Relaxed structures: Cu4In3GaO8

In Cu4In3GaO8, every In atom was replaced by Al or Sc. Each began in the structure of Cu4In3GaO8, and the atoms and the lattice relaxed within its symmetry.

Cu4In3GaO8 (P-3m1), relaxed in PBEsol (Quantum ESPRESSO):
{"group": "P-3m1", "cell": {"a": 3.214, "c": 23.055}, "sites": [["Cu", "2d", "1/3", "2/3", 0.3807], ["Cu", "2d", "1/3", "2/3", 0.8731], ["Ga", "1b", 0, 0, 0.5], ["In", "1a", 0, 0, 0], ["In", "2c", 0, 0, 0.2538], ["O", "2d", "1/3", "2/3", 0.3014], ["O", "2d", "1/3", "2/3", 0.4599], ["O", "2d", "1/3", "2/3", 0.7938], ["O", "2d", "1/3", "2/3", 0.9524]]}

Cu4Sc3GaO8 (P-3m1), held on the lattice of Cu4In3GaO8, relaxed in PBEsol (Quantum ESPRESSO):
{"group": "P-3m1", "cell": {"a": 3.213, "c": 23.054}, "sites": [["Cu", "2d", "1/3", "2/3", 0.3769], ["Cu", "2d", "1/3", "2/3", 0.8743], ["Ga", "1b", 0, 0, 0.5], ["O", "2d", "1/3", "2/3", 0.2966], ["O", "2d", "1/3", "2/3", 0.458], ["O", "2d", "1/3", "2/3", 0.794], ["O", "2d", "1/3", "2/3", 0.9547], ["Sc", "1a", 0, 0, 0], ["Sc", "2c", 0, 0, 0.2513]]}
